Relaxed structures: Ba5Ca

One point defect at a time was put into Ba5Ca: Ca vacancy; Ba-on-Ca antisite; Ca-on-Ba antisite (site 1 of 5). The perfect cell has 36 atoms. Its lattice was held, and the atoms relaxed.

A neutral Ca vacancy in Ba5Ca (Amm2), 36-atom cell, relaxed in r2SCAN:
{"group": "Imm2", "cell": {"a": 13.162, "b": 14.504, "c": 23.148}, "sites": [["Ba", "2a", 0, 0, 0.2149], ["Ba", "2a", 0, 0, 0.8908], ["Ba", "2b", 0, 0.5, 0.2179], ["Ba", "2b", 0, 0.5, 0.8904], ["Ba", "4c", 0.166, 0.5, 0.3959], ["Ba", "4c", 0.1677, 0, 0.7151], ["Ba", "4c", 0.1677, 0, 0.3943], ["Ba", "4c", 0.1682, 0.5, 0.711], ["Ba", "4d", 0, 0.2467, 0.6624], ["Ba", "4d", 0, 0.2479, 0.3279], ["Ba", "4d", 0, 0.2503, 0.997], ["Ba", "8e", 0.1632, 0.2522, 0.1601], ["Ba", "8e", 0.1678, 0.2504, 0.5001], ["Ba", "8e", 0.1682, 0.2503, 0.8274], ["Ca", "2a", 0, 0, 0.5539], ["Ca", "4c", 0.155, 0, 0.0535], ["Ca", "4c", 0.1638, 0.5, 0.0531]]}

A neutral Ca vacancy in Ba5Ca (Amm2), 36-atom cell, relaxed in PBEsol:
{"group": "Imm2", "cell": {"a": 12.768, "b": 13.881, "c": 22.082}, "sites": [["Ba", "2a", 0, 0, 0.2144], ["Ba", "2a", 0, 0, 0.8884], ["Ba", "2b", 0, 0.5, 0.2158], ["Ba", "2b", 0, 0.5, 0.8881], ["Ba", "4c", 0.1657, 0.5, 0.3921], ["Ba", "4c", 0.1667, 0.5, 0.7101], ["Ba", "4c", 0.1675, 0, 0.715], ["Ba", "4c", 0.1677, 0, 0.3907], ["Ba", "4d", 0, 0.2465, 0.6641], ["Ba", "4d", 0, 0.2482, 0.3291], ["Ba", "4d", 0, 0.2505, 0.9988], ["Ba", "8e", 0.164, 0.252, 0.163], ["Ba", "8e", 0.1669, 0.2517, 0.5007], ["Ba", "8e", 0.1677, 0.2505, 0.8294], ["Ca", "2a", 0, 0, 0.5524], ["Ca", "4c", 0.1561, 0, 0.052], ["Ca", "4c", 0.1659, 0.5, 0.0518]]}

A neutral Ba-on-Ca antisite in Ba5Ca (Amm2), 36-atom cell, relaxed in r2SCAN:
{"group": "Imm2", "cell": {"a": 13.162, "b": 14.504, "c": 23.148}, "sites": [["Ba", "2a", 0, 0, 0.2155], ["Ba", "2a", 0, 0, 0.8929], ["Ba", "2b", 0, 0.5, 0.2138], ["Ba", "2b", 0, 0.5, 0.554], ["Ba", "2b", 0, 0.5, 0.8949], ["Ba", "4c", 0.1665, 0, 0.3936], ["Ba", "4c", 0.1676, 0, 0.7154], ["Ba", "4c", 0.1684, 0.5, 0.3906], ["Ba", "4c", 0.1694, 0.5, 0.7188], ["Ba", "4d", 0, 0.2454, 0.6614], ["Ba", "4d", 0, 0.2497, 0.3274], ["Ba", "4d", 0, 0.2506, 0.9984], ["Ba", "8e", 0.1661, 0.25, 0.8277], ["Ba", "8e", 0.1671, 0.2488, 0.1597], ["Ba", "8e", 0.1684, 0.2468, 0.4977], ["Ca", "2a", 0, 0, 0.5535], ["Ca", "4c", 0.1619, 0, 0.0537], ["Ca", "4c", 0.1669, 0.5, 0.0538]]}

A neutral Ba-on-Ca antisite in Ba5Ca (Amm2), 36-atom cell, relaxed in PBEsol:
{"group": "Imm2", "cell": {"a": 12.768, "b": 13.881, "c": 22.082}, "sites": [["Ba", "2a", 0, 0, 0.2138], ["Ba", "2a", 0, 0, 0.5519], ["Ba", "2a", 0, 0, 0.8912], ["Ba", "2b", 0, 0.5, 0.2148], ["Ba", "2b", 0, 0.5, 0.89], ["Ba", "4c", 0.1668, 0.5, 0.3906], ["Ba", "4c", 0.1671, 0.5, 0.7147], ["Ba", "4c", 0.1685, 0, 0.3877], ["Ba", "4c", 0.1687, 0, 0.7174], ["Ba", "4d", 0, 0.2497, 0.9991], ["Ba", "4d", 0, 0.2505, 0.3294], ["Ba", "4d", 0, 0.2527, 0.6632], ["Ba", "8e", 0.166, 0.25, 0.8296], ["Ba", "8e", 0.1668, 0.2504, 0.1624], ["Ba", "8e", 0.1682, 0.2525, 0.4988], ["Ca", "2b", 0, 0.5, 0.5523], ["Ca", "4c", 0.1637, 0.5, 0.0523], ["Ca", "4c", 0.1663, 0, 0.0524]]}

A neutral Ca-on-Ba antisite (site 1 of 5) in Ba5Ca (Amm2), 36-atom cell, relaxed in r2SCAN:
{"group": "Imm2", "cell": {"a": 13.162, "b": 14.504, "c": 23.148}, "sites": [["Ba", "2a", 0, 0, 0.3271], ["Ba", "2a", 0, 0, 0.6621], ["Ba", "2b", 0, 0.5, 0.327], ["Ba", "2b", 0, 0.5, 0.6586], ["Ba", "2b", 0, 0.5, 0.9976], ["Ba", "4c", 0.1647, 0, 0.1562], ["Ba", "4c", 0.1649, 0, 0.8306], ["Ba", "4c", 0.1663, 0, 0.499], ["Ba", "4c", 0.1667, 0.5, 0.8269], ["Ba", "4c", 0.1669, 0.5, 0.1593], ["Ba", "4c", 0.1708, 0.5, 0.4974], ["Ba", "4d", 0, 0.2446, 0.8954], ["Ba", "4d", 0, 0.2501, 0.216], ["Ba", "8e", 0.1661, 0.2488, 0.3941], ["Ba", "8e", 0.1671, 0.2497, 0.7154], ["Ca", "2a", 0, 0, 0.9978], ["Ca", "4d", 0, 0.2505, 0.5541], ["Ca", "8e", 0.1637, 0.2462, 0.0532]]}

A neutral Ca-on-Ba antisite (site 1 of 5) in Ba5Ca (Amm2), 36-atom cell, relaxed in PBEsol:
{"group": "Imm2", "cell": {"a": 12.768, "b": 13.881, "c": 22.082}, "sites": [["Ba", "2a", 0, 0, 0.3291], ["Ba", "2a", 0, 0, 0.6613], ["Ba", "2a", 0, 0, 0.9989], ["Ba", "2b", 0, 0.5, 0.329], ["Ba", "2b", 0, 0.5, 0.6635], ["Ba", "4c", 0.1652, 0.5, 0.1596], ["Ba", "4c", 0.1654, 0.5, 0.8315], ["Ba", "4c", 0.1664, 0, 0.8288], ["Ba", "4c", "1/6", 0.5, 0.4994], ["Ba", "4c", 0.1669, 0, 0.1619], ["Ba", "4c", 0.1697, 0, 0.4986], ["Ba", "4d", 0, 0.2499, 0.2153], ["Ba", "4d", 0, 0.2539, 0.8918], ["Ba", "8e", 0.1663, 0.2504, 0.3908], ["Ba", "8e", 0.1671, 0.25, 0.7149], ["Ca", "2b", 0, 0.5, 0.9989], ["Ca", "4d", 0, 0.2495, 0.5525], ["Ca", "8e", 0.1643, 0.2533, 0.0521]]}
